Relaxed structures: NiPt

In NiPt, every Pt atom was replaced by Al, Cu or Pd. Each began in the structure of NiPt, and the atoms and the lattice relaxed within its symmetry.

NiAl (R-3m), relaxed in LDA (VASP):
{"group": "R-3m", "cell": {"a": 2.681, "c": 11.452}, "sites": [["Al", "3a", 0, 0, 0], ["Ni", "3b", 0, 0, 0.5]]}

NiAl (R-3m), held on the lattice of NiPt, spin-polarized, relaxed in LDA (VASP):
{"group": "R-3m", "cell": {"a": 2.666, "c": 12.425}, "sites": [["Al", "3a", 0, 0, 0], ["Ni", "3b", 0, 0, 0.5]]}
